Relaxed structures: SnO2

Biaxial strain was applied to SnO2 in the (001) plane. Positive strain is tensile. The atoms and the rest of the lattice relaxed, so that the only stress is the imposed one.

SnO2 (P42/mnm), -0.5% biaxial strain in the (001) plane, relaxed in PBEsol (Quantum ESPRESSO):
{"group": "P4_2/mnm", "cell": {"a": 4.747, "c": 3.225}, "sites": [["O", "4f", 0.1937, 0.8063, 0.5], ["Sn", "2a", 0, 0, 0]]}

SnO2 (P42/mnm), -1% biaxial strain in the (001) plane, relaxed in PBEsol (Quantum ESPRESSO):
{"group": "P4_2/mnm", "cell": {"a": 4.723, "c": 3.237}, "sites": [["O", "4f", 0.1936, 0.8064, 0.5], ["Sn", "2a", 0, 0, 0]]}

SnO2 (P42/mnm), -1.5% biaxial strain in the (001) plane, other dimensions held, relaxed in PBEsol (Quantum ESPRESSO):
{"group": "P4_2/mnm", "cell": {"a": 4.699, "c": 3.213}, "sites": [["O", "4f", 0.1939, 0.8061, 0.5], ["Sn", "2a", 0, 0, 0]]}
